Monoclinic Ga2Al3NP4 from first principles

The starting structure is that of AlP (F-43m), with 1/5 of the P replaced by N and 2/5 of the Al replaced by Ga in one ordered arrangement.

How was it computed?
Structure relaxed by PBEsol in the program Quantum ESPRESSO. Also run on that structure: the hybrid HSE06@PBE (GPAW). Relaxed separately: the machine-learned potential SevenNet-0.

Computing times, on virtual CPUs of a shared server
Method | k-points | One run
PBEsol (Quantum ESPRESSO) | 7×7×7 | 3.3 min on 8 CPUs
HSE06@PBE (GPAW) | 4×4×4 | not given
SevenNet-0 | n/a | under 1 s on 1 CPU
One run is the wall time to compute the 10-atom cell from scratch, at fixed geometry with those k-points, plus any analysis of its bands, orbitals and charges, which differs between methods.

The formation energy's elemental references include orthorhombic P.

What does the calculation predict?
Band gap (eV): PBEsol gives 1.03, HSE06@PBE gives 1.86
Formation energy (eV/atom): PBEsol gives −0.539, SevenNet-0 gives −0.531
Volume per atom (Å³): PBEsol gives 17.90, SevenNet-0 gives 18.54
Bulk modulus (GPa): SevenNet-0 gives 89
Highest TO phonon at Γ (cm⁻¹): SevenNet-0 gives 522

In PBEsol the gap is nearly direct; the valence edge is mainly P p.

What is known of its stability?
At 0 K, PBEsol in the program VASP finds no imaginary vibration at the zone centre.

Where are the atoms?
Monoclinic, Cm (No. 8), with a = 12.305 Å, b = 3.706 Å, c = 9.105 Å, β = 120.4°
N 2a (0.8027, 0, 0.455)
Al 2a (0.3739, 0, 0.557), 2a (0.1924, 0, 0.803), 2a (0.6325, 0, 0.409)
P 2a (0.3900, 0, 0.827), 2a (0.2064, 0, 0.071), 2a (0.5886, 0, 0.636), 2a (0.0102, 0, 0.260)
Ga 2a (0.9938, 0, 0.993), 2a (0.8096, 0, 0.239)